Relaxed structures: MgAuZn2

Films of MgAuZn2 with (100) faces were cut to different thicknesses. Each has the bulk's composition, and bare surfaces. The in-plane lattice was held at the bulk's, and all atoms relaxed.

MgAuZn2 (I-4m2), relaxed in r2SCAN (our DFT code):
{"group": "I-4m2", "cell": {"a": 4.068, "c": 7.676}, "sites": [["Au", "2d", 0, 0.5, 0.75], ["Mg", "2a", 0, 0, 0], ["Zn", "2b", 0, 0, 0.5], ["Zn", "2c", 0, 0.5, 0.25]]}

MgAuZn2 (I-4m2), relaxed in AM05 (SIESTA):
{"group": "I-4m2", "cell": {"a": 4.073, "c": 7.54}, "sites": [["Au", "2d", 0, 0.5, 0.75], ["Mg", "2a", 0, 0, 0], ["Zn", "2b", 0, 0, 0.5], ["Zn", "2c", 0, 0.5, 0.25]]}

The (100) surface of MgAuZn2 (I-4m2), 6.1 Å film, relaxed in r2SCAN (our DFT code):
12
Lattice="7.6774 0 0 0 4.0675 0 0 0 17.0518" pbc="T T F"
Mg 3.779 2.034 6.248
Zn 5.878 0 6.345
Zn 0.088 2.034 6.516
Au 1.849 0 6.715
Zn 3.896 0 8.526
Mg 7.513 0 8.526
Zn 2.06 2.034 8.526
Au 5.568 2.034 8.526
Au 1.849 0 10.337
Zn 0.088 2.034 10.536
Zn 5.878 0 10.707
Mg 3.779 2.034 10.804

The (100) surface of MgAuZn2 (I-4m2), 6.1 Å film, relaxed in PBEsol (our DFT code):
12
Lattice="7.6686 0 0 0 4.0441 0 0 0 17.0518" pbc="T T F"
Mg 3.769 2.022 6.254
Zn 5.859 0 6.393
Zn 0.09 2.022 6.518
Au 1.853 0 6.718
Zn 3.887 0 8.526
Mg 7.521 0 8.526
Zn 2.055 2.022 8.526
Au 5.573 2.022 8.526
Au 1.853 0 10.333
Zn 0.09 2.022 10.533
Zn 5.859 0 10.659
Mg 3.769 2.022 10.797

The (100) surface of MgAuZn2 (I-4m2), 6.1 Å film, relaxed in AM05 (SIESTA):
12
Lattice="7.5404 0 0 0 4.0727 0 0 0 17.0518" pbc="T T F"
Mg 3.731 2.036 6.234
Zn 5.782 0 6.394
Zn 0.031 2.036 6.526
Au 1.801 0 6.669
Zn 3.828 0 8.526
Mg 7.418 0 8.526
Zn 2.045 2.036 8.526
Au 5.492 2.036 8.526
Au 1.801 0 10.382
Zn 0.031 2.036 10.526
Zn 5.782 0 10.658
Mg 3.731 2.036 10.817

The (100) surface of MgAuZn2 (I-4m2), 8.1 Å film, relaxed in r2SCAN (our DFT code):
16
Lattice="7.6774 0 0 0 4.0675 0 0 0 19.0776" pbc="T T F"
Zn 5.935 0 6.349
Mg 3.861 2.034 6.361
Zn 7.664 2.034 6.546
Au 1.852 0 6.748
Zn 3.91 0 8.45
Zn 1.909 2.034 8.497
Mg 7.566 0 8.579
Au 5.69 2.034 8.599
Au 1.851 0 10.479
Mg 3.728 2.034 10.498
Zn 5.748 0 10.58
Zn 0.071 2.034 10.627
Au 5.691 2.034 12.329
Zn 3.825 0 12.532
Mg 0.023 0 12.717
Zn 2.096 2.034 12.728

The (100) surface of MgAuZn2 (I-4m2), 8.1 Å film, relaxed in PBEsol (our DFT code):
16
Lattice="7.6686 0 0 0 4.0441 0 0 0 19.0776" pbc="T T F"
Mg 3.808 2.022 6.347
Zn 5.911 0 6.435
Zn 0.027 2.022 6.552
Au 1.849 0 6.745
Zn 3.881 0 8.458
Zn 1.911 2.022 8.533
Au 5.692 2.022 8.539
Mg 7.594 0 8.599
Au 1.858 0 10.538
Zn 5.745 0 10.544
Mg 3.76 2.022 10.478
Zn 0.047 2.022 10.62
Au 5.683 2.022 12.333
Zn 3.862 0 12.526
Zn 2.077 2.022 12.643
Mg 7.642 0 12.731

The (100) surface of MgAuZn2 (I-4m2), 8.1 Å film, relaxed in AM05 (SIESTA):
16
Lattice="7.5404 0 0 0 4.0727 0 0 0 19.0776" pbc="T T F"
Mg 3.763 2.036 6.295
Zn 5.811 0 6.445
Zn 7.538 2.036 6.52
Au 1.786 0 6.662
Zn 3.803 0 8.456
Zn 1.919 2.036 8.494
Au 5.599 2.036 8.54
Mg 7.484 0 8.592
Au 1.828 0 10.537
Mg 3.714 2.036 10.485
Zn 5.689 0 10.583
Zn 0.033 2.036 10.621
Au 5.556 2.036 12.415
Zn 3.767 0 12.558
Zn 2.04 2.036 12.632
Mg 7.533 0 12.783

The (100) surface of MgAuZn2 (I-4m2), 10.1 Å film, relaxed in r2SCAN (our DFT code):
20
Lattice="7.6774 0 0 0 4.0675 0 0 0 21.1035" pbc="T T F"
Mg 3.821 2.034 6.313
Zn 5.976 0 6.367
Zn 0.043 2.034 6.527
Au 1.844 0 6.712
Zn 3.867 0 8.471
Zn 1.944 2.034 8.517
Au 5.678 2.034 8.521
Mg 7.606 0 8.603
Au 1.909 0 10.552
Zn 5.689 0 10.552
Mg 3.803 2.034 10.552
Zn 7.654 2.034 10.552
Mg 7.606 0 12.5
Zn 3.867 0 12.632
Zn 1.944 2.034 12.586
Au 5.678 2.034 12.582
Au 1.844 0 14.392
Zn 0.043 2.034 14.577
Zn 5.976 0 14.737
Mg 3.821 2.034 14.791

The (100) surface of MgAuZn2 (I-4m2), 10.1 Å film, relaxed in PBEsol (our DFT code):
20
Lattice="7.6686 0 0 0 4.0441 0 0 0 21.1035" pbc="T T F"
Mg 3.797 2.022 6.319
Zn 5.957 0 6.417
Zn 0.056 2.022 6.534
Au 1.841 0 6.723
Zn 3.86 0 8.478
Zn 1.946 2.022 8.539
Au 5.676 2.022 8.516
Mg 7.604 0 8.614
Au 1.91 0 10.552
Zn 5.686 0 10.552
Mg 3.81 2.022 10.552
Zn 7.639 2.022 10.552
Mg 7.604 0 12.489
Zn 3.86 0 12.625
Zn 1.946 2.022 12.565
Au 5.676 2.022 12.587
Au 1.841 0 14.381
Zn 0.056 2.022 14.569
Zn 5.957 0 14.686
Mg 3.797 2.022 14.784

The (100) surface of MgAuZn2 (I-4m2), 10.1 Å film, relaxed in AM05 (SIESTA):
20
Lattice="7.5404 0 0 0 4.0727 0 0 0 21.1035" pbc="T T F"
Mg 3.742 2.036 6.268
Zn 5.833 0 6.461
Zn 0.02 2.036 6.531
Au 1.774 0 6.651
Zn 3.788 0 8.453
Zn 1.949 2.036 8.511
Au 5.584 2.036 8.51
Mg 7.503 0 8.623
Au 1.908 0 10.552
Zn 5.599 0 10.552
Mg 3.758 2.036 10.552
Zn 7.523 2.036 10.552
Mg 7.503 0 12.48
Zn 1.949 2.036 12.592
Au 5.584 2.036 12.594
Zn 3.788 0 12.651
Au 1.774 0 14.452
Zn 5.833 0 14.643
Zn 0.02 2.036 14.572
Mg 3.742 2.036 14.835

The (100) surface of MgAuZn2 (I-4m2), 12.2 Å film, relaxed in r2SCAN (our DFT code):
24
Lattice="7.6774 0 0 0 4.0675 0 0 0 23.1294" pbc="T T F"
Mg 3.832 2.034 6.32
Zn 5.96 0 6.35
Zn 0.043 2.034 6.514
Au 1.857 0 6.717
Zn 3.896 0 8.464
Zn 1.945 2.034 8.533
Au 5.686 2.034 8.528
Mg 7.59 0 8.596
Au 1.903 0 10.523
Zn 5.72 0 10.593
Mg 3.828 2.034 10.569
Zn 7.643 2.034 10.566
Zn 1.881 2.034 12.536
Zn 3.804 0 12.564
Mg 7.667 0 12.56
Au 5.742 2.034 12.607
Mg 3.751 2.034 14.533
Au 1.848 0 14.602
Zn 5.784 0 14.596
Zn 0.057 2.034 14.665
Au 5.696 2.034 16.413
Zn 3.881 0 16.615
Mg 7.671 0 16.81
Zn 2.121 2.034 16.779

The (100) surface of MgAuZn2 (I-4m2), 12.2 Å film, relaxed in PBEsol (our DFT code):
24
Lattice="7.6686 0 0 0 4.0441 0 0 0 23.1294" pbc="T T F"
Mg 3.805 2.022 6.334
Zn 5.94 0 6.416
Zn 0.057 2.022 6.538
Au 1.851 0 6.739
Zn 3.884 0 8.481
Au 5.683 2.022 8.526
Mg 7.591 0 8.619
Zn 1.946 2.022 8.56
Au 1.905 0 10.537
Zn 5.718 0 10.594
Mg 3.83 2.022 10.571
Zn 7.636 2.022 10.571
Zn 1.883 2.022 12.535
Zn 3.802 0 12.558
Mg 7.664 0 12.558
Au 5.739 2.022 12.592
Mg 3.757 2.022 14.511
Au 1.849 0 14.604
Zn 5.78 0 14.569
Zn 0.05 2.022 14.648
Au 5.686 2.022 16.39
Zn 3.891 0 16.591
Zn 2.106 2.022 16.713
Mg 7.639 0 16.796

The (100) surface of MgAuZn2 (I-4m2), 12.2 Å film, relaxed in AM05 (SIESTA):
24
Lattice="7.5404 0 0 0 4.0727 0 0 0 23.1294" pbc="T T F"
Mg 3.746 2.036 6.253
Zn 5.815 0 6.43
Zn 0.031 2.036 6.508
Au 1.796 0 6.643
Zn 3.807 0 8.455
Zn 1.945 2.036 8.516
Au 5.586 2.036 8.507
Mg 7.487 0 8.594
Au 1.892 0 10.519
Zn 5.622 0 10.568
Mg 3.771 2.036 10.578
Zn 7.516 2.036 10.552
Mg 0.001 0 12.551
Zn 3.745 0 12.577
Zn 1.852 2.036 12.562
Au 5.662 2.036 12.611
Mg 3.717 2.036 14.536
Au 1.816 0 14.622
Zn 5.715 0 14.614
Zn 0.036 2.036 14.675
Au 5.566 2.036 16.486
Zn 3.801 0 16.621
Zn 2.045 2.036 16.699
Mg 7.516 0 16.876
